Computed properties of C28H26Sn2 (P-1)

This crystal was derived from C28H26Si2 (P-1) by replacing Si by Sn.

The geometry is from HSE06+D3 (VASP, 520 eV cutoff) under symmetry constraints. Values from r2SCAN+D3(BJ) (our DFT code) follow a separate relaxation.

Computing times, on virtual CPUs of a shared AMD EPYC server
Method | k-points | One run
HSE06+D3 (VASP) | 3×3×1 | not given
r2SCAN+D3(BJ) (our DFT code) | 4×3×1 | 2.3 min on 1 CPU
GLLB-SC (GPAW) | 4×3×1 | not given
TASK (VASP) | 4×3×1 | not given
M08-SO (VASP) | 2×2×1 | not given
One run is the wall time to compute the 56-atom cell from scratch, at fixed geometry with those k-points, plus any analysis of its bands, orbitals and charges, which differs between methods. Semilocal runs correct the energies, forces and stresses of HSE06+D3 (VASP) for a coarse k-mesh, and a single run's time leaves them out.

An atom moved by 1.7 Å as the cell relaxed, so its bonds may not be those that it was built with. The formation energy's elemental references include diamond-cubic C. HSE06+D3 (VASP): In tests on layered crystals, this functional mostly had a layer's own lattice within 1%, but put the layers 2 to 3% too far apart. The HSE06+D3 k-mesh is coarse, which can put its gap about 0.05 eV off.

The crystal is triclinic (P-1). Its primitive cell in POSCAR format:
C28H26Sn2
1.0
5.9071 0.1166 -0.0367
3.0377 6.249 0.2073
0.6523 2.6912 16.58
H C Sn
26 28 2
Direct
0.2356 0.9708 0.4457
0.7644 0.0292 0.5543
0.4905 0.7611 0.5123
0.5095 0.2389 0.4877
0.2954 0.6924 0.4575
0.7046 0.3076 0.5425
0.1379 0.4726 0.3607
0.8621 0.5274 0.6393
0.9553 0.3279 0.3601
0.0447 0.6721 0.6399
0.0105 0.395 0.4516
0.9895 0.605 0.5484
0.5706 0.1667 0.2862
0.4294 0.8333 0.7138
0.899 0.9719 0.2922
0.101 0.0281 0.7078
0.754 0.0749 0.3795
0.246 0.9251 0.6205
0.4349 0.8977 0.0394
0.5651 0.1023 0.9606
0.3781 0.9561 0.8892
0.6219 0.0439 0.1108
0.1637 0.7909 0.8261
0.8363 0.2091 0.1739
0.9165 0.5756 0.7792
0.0835 0.4244 0.2208
0.3837 0.8008 0.455
0.6163 0.1992 0.545
0.9764 0.4514 0.3861
0.0236 0.5486 0.6139
0.7239 0.0261 0.3244
0.2761 0.9739 0.6756
0.4464 0.7298 0.2601
0.5536 0.2702 0.7399
0.3471 0.685 0.209
0.653 0.315 0.791
0.2367 0.6315 0.1494
0.7633 0.3685 0.8506
0.2393 0.7012 0.0613
0.7607 0.2988 0.9387
0.3354 0.8251 0.0131
0.6646 0.1749 0.9869
0.3033 0.8566 0.9275
0.6967 0.1434 0.0725
0.1823 0.7647 0.8915
0.8177 0.2353 0.1085
0.0838 0.6325 0.94
0.9162 0.3675 0.06
0.1146 0.6064 0.0245
0.8854 0.3936 0.9755
0.9621 0.5188 0.915
0.0379 0.4812 0.085
0.8854 0.4988 0.8378
0.1146 0.5012 0.1622
0.6344 0.7575 0.3572
0.3656 0.2425 0.6428

Method | Band gap (eV) | Formation energy (eV/atom) | Volume per atom (Å³)
HSE06+D3 | 1.55 | n/a | 10.76
r2SCAN+D3(BJ) | 0.90 | 0.041 | 10.33

In HSE06+D3 the gap is nearly direct; the valence edge is mainly C p. M08-SO typically makes a semiconductor's gap 1.7 eV too wide. The hybrid M08-SO in the program VASP disagrees on the band gap, giving 3.66 eV.

At 0 K, rVV10 in our DFT code finds no imaginary vibration at the zone centre. In r2SCAN+D3(BJ) it is unstable against its elements.